Monoclinic InGaAl2P2N2 from first principles

This crystal was derived from InGaAl2N4 (Pm; itself made from AlN by substitution) by replacing 50% of the N by P in an ordered pattern.

We optimised the atoms and lattice with plane-wave PBE in VASP, keeping the symmetry. For comparison we relaxed it with the machine-learned potential MACE-MPA-0.

Computing times, on virtual CPUs of a shared server
Method | k-points | One run
PBE (VASP) | 5×7×4 | not given
r2SCAN (GPAW) | 5×7×4 | 8 min on 2 CPUs
MACE-MPA-0 | n/a | under 1 s on 1 CPU
One run is the wall time to compute the 8-atom cell from scratch, at fixed geometry with those k-points, plus any analysis of its bands, orbitals and charges, which differs between methods.

The formation energy's elemental references include orthorhombic P.

Monoclinic, Pm (No. 6), with a = 6.263 Å, b = 3.559 Å, c = 6.275 Å, β = 108.4°
N 1b (0.906, 1/2, 0.144), 1b (0.354, 1/2, 0.597)
P 1a (0.875, 0, 0.636), 1a (0.360, 0, 0.131)
Al 1a (0.976, 0, 0.034), 1b (0.025, 1/2, 0.477)
Ga 1a (0.479, 0, 0.513)
In 1b (0.526, 1/2, 0.967)

Al has 2 N at 1.95 to 2.01 and 2 P at 2.29 to 2.38 Å; In has 2 N at 2.23 to 2.29 and 2 P at 2.44 Å; Ga has 2 N at 2.08 and 2 P at 2.28 to 2.35 Å.

Formation energy (eV/atom): PBE gives −0.375, MACE-MPA-0 gives −0.459
Volume per atom (Å³): PBE gives 16.59, MACE-MPA-0 gives 16.22
Bulk modulus (GPa): PBE gives 105, MACE-MPA-0 gives 102

It has no band gap in PBE.

At 0 K, PBE finds no imaginary vibration at the zone centre. Its PBE energy of mixing from InGaAl2N4 and InGaAl2P4 in the Pm structure is +207 meV/atom.